Relaxed structures: InGaSSe

In a sheet of InGaSSe, one In atom in 9 was replaced by Cd or Pb. All runs used one cell of 36 atoms, in which the atoms and the in-plane lattice relaxed.

A sheet of InGaSSe, relaxed in PBEsol (GPAW):
36
Lattice="11.3761 0 0 -5.6881 9.852 0 0 0 18.0069" pbc="T T F"
Se 0 0 6.5
Se 3.792 0 6.5
Se 7.584 0 6.5
Se -1.896 3.284 6.5
Se 1.896 3.284 6.5
Se 5.688 3.284 6.5
Se -3.792 6.568 6.5
Se 0 6.568 6.5
Se 3.792 6.568 6.5
Ga 1.896 1.095 7.672
Ga 5.688 1.095 7.672
Ga 9.48 1.095 7.672
Ga 0 4.379 7.672
Ga 3.792 4.379 7.672
Ga 7.584 4.379 7.672
Ga -1.896 7.663 7.672
Ga 1.896 7.663 7.672
Ga 5.688 7.663 7.672
In 1.896 1.095 10.277
In 5.688 1.095 10.277
In 9.48 1.095 10.277
In 0 4.379 10.277
In 3.792 4.379 10.277
In 7.584 4.379 10.277
In -1.896 7.663 10.277
In 1.896 7.663 10.277
In 5.688 7.663 10.277
S 0 0 11.491
S 3.792 0 11.491
S 7.584 0 11.491
S -1.896 3.284 11.491
S 1.896 3.284 11.491
S 5.688 3.284 11.491
S -3.792 6.568 11.491
S 0 6.568 11.491
S 3.792 6.568 11.491

Cd substituting for In in a sheet of InGaSSe, 1 in 9, spin-polarized, relaxed in PBEsol (GPAW):
36
Lattice="11.4391 0 0 -5.7196 9.9066 0 0 0 18.0069" pbc="T T F"
Se 5.722 3.303 6.491
Se 9.531 3.303 6.491
Se 0.01 6.61 6.475
Se 3.803 6.61 6.475
Se 7.626 6.602 6.491
Se 1.907 9.894 6.475
Se 1.907 3.313 6.588
Se -1.897 9.901 6.588
Se 5.71 9.901 6.588
Ga 1.907 1.101 7.73
Ga 5.763 1.113 7.675
Ga 9.489 1.113 7.675
Ga -0.032 4.434 7.675
Ga 3.845 4.434 7.675
Ga 7.626 4.403 7.655
Ga -1.896 7.661 7.675
Ga 1.907 7.705 7.67
Ga 5.709 7.661 7.675
In 5.748 1.1 10.276
In 9.504 1.1 10.276
In -0.014 4.428 10.276
In 3.827 4.428 10.276
In 7.626 4.403 10.26
In -1.892 7.681 10.276
In 1.907 7.705 10.287
In 5.705 7.681 10.276
Cd 1.907 1.101 10.375
S 1.907 3.363 11.411
S -1.854 9.876 11.411
S 5.667 9.876 11.411
S 5.726 3.306 11.465
S 9.527 3.306 11.465
S 0.007 6.609 11.496
S 3.806 6.609 11.496
S 7.626 6.597 11.465
S 1.907 9.898 11.496

Pb substituting for In in a sheet of InGaSSe, 1 in 9, spin-polarized, relaxed in PBEsol (GPAW):
36
Lattice="11.4378 0 0 -5.7189 9.9055 0 0 0 18.0069" pbc="T T F"
Se 1.906 3.383 6.434
Se -1.836 9.865 6.434
Se 5.649 9.865 6.434
Se 7.625 0 6.518
Se -1.904 3.3 6.518
Se 5.716 3.3 6.518
Se -3.813 6.607 6.518
Se 0 6.603 6.518
Se 3.813 6.603 6.518
Ga 1.906 1.101 7.47
Ga 5.714 1.094 7.668
Ga 9.536 1.094 7.668
Ga 0.008 4.402 7.668
Ga 3.804 4.402 7.668
Ga 7.625 4.402 7.675
Ga -1.903 7.712 7.668
Ga 1.906 7.704 7.679
Ga 5.715 7.712 7.668
In 5.722 1.087 10.28
In 9.529 1.087 10.28
In 0.01 4.411 10.28
In 3.803 4.411 10.28
In 7.625 4.402 10.279
In -1.893 7.708 10.28
In 1.906 7.704 10.285
In 5.706 7.708 10.28
Pb 1.906 1.101 10.357
S 7.625 0.001 11.481
S -1.901 3.298 11.468
S 5.713 3.298 11.468
S -3.813 6.61 11.468
S -0.001 6.603 11.481
S 3.814 6.603 11.481
S 1.906 3.442 11.594
S -1.785 9.835 11.594
S 5.597 9.835 11.594
